Computed properties of Pb3Hg3SeTeS4 (Cm)

Pb3Hg3SeTeS4 was built from Pb3Cd3SeTe5 (Cm; itself made from PbTe by substitution) by replacing Cd by Hg, then replacing 80% of the Te by S in an ordered pattern.

VASP relaxed the cell in r2SCAN, with PBE PAW potentials (S, Se, Te, Hg, Pb_d), a 450 eV cutoff, Gaussian smearing of 0.02 eV. That geometry also served for the hybrid HSE06 (VASP).

Computing times, on virtual CPUs of a shared Intel Xeon server
Method | k-points | One run
r2SCAN (VASP) | 6×3×6 | 4.1 min on 8 CPUs
MS0 (VASP) | 6×3×6 | 4.3 min on 4 CPUs
HSE06 (VASP) | 3×2×3 | 4 min on 16 CPUs
One run is the wall time to compute the 12-atom cell from scratch, at fixed geometry with those k-points, plus any analysis of its bands, orbitals and charges, which differs between methods.

Spin-orbit coupling is left out of the properties listed below, though the crystal holds Hg, Pb and Te. The formation energy's elemental references include the S8 molecule.

data_Pb3Hg3SeTeS4
_symmetry_space_group_name_H-M 'Cm'
_symmetry_Int_Tables_number 8
_cell_length_a 15.364
_cell_length_b 4.291
_cell_length_c 11.098
_cell_angle_alpha 90
_cell_angle_beta 103.82
_cell_angle_gamma 90
loop_
_atom_site_label
_atom_site_fract_x
_atom_site_fract_y
_atom_site_fract_z
Se1 0.2996 0 0.1763
Hg1 0.7907 0 0.3142
Hg2 0.8504 0 0.9264
Hg3 0.1392 0 0.9869
S1 0.003 0 0.0815
S2 0.9611 0 0.4479
Te1 0.3822 0 0.7615
S3 0.6851 0 0.4556
S4 0.6805 0 0.8815
Pb1 0.1939 0 0.6138
Pb2 0.5159 0 0.6039
Pb3 0.4985 0 0.2504

At 0 K, the machine-learned potential PET-OMAD-S finds a vibration that is very soft or unstable. Its r2SCAN energy of mixing from Pb3Hg3SeTe5 and Pb3Hg3SeS5 in the Cm structure is +25 meV/atom.

Property | Method and value
Band gap (eV) | r2SCAN gives 0.85, HSE06 gives 1.30
Formation energy (eV/atom) | r2SCAN gives −0.311
Volume per atom (Å³) | r2SCAN gives 29.61
Harmonic-mean electron mass (m_e) | r2SCAN gives 0.233

In r2SCAN the gap is direct; the valence edge is mainly Te p.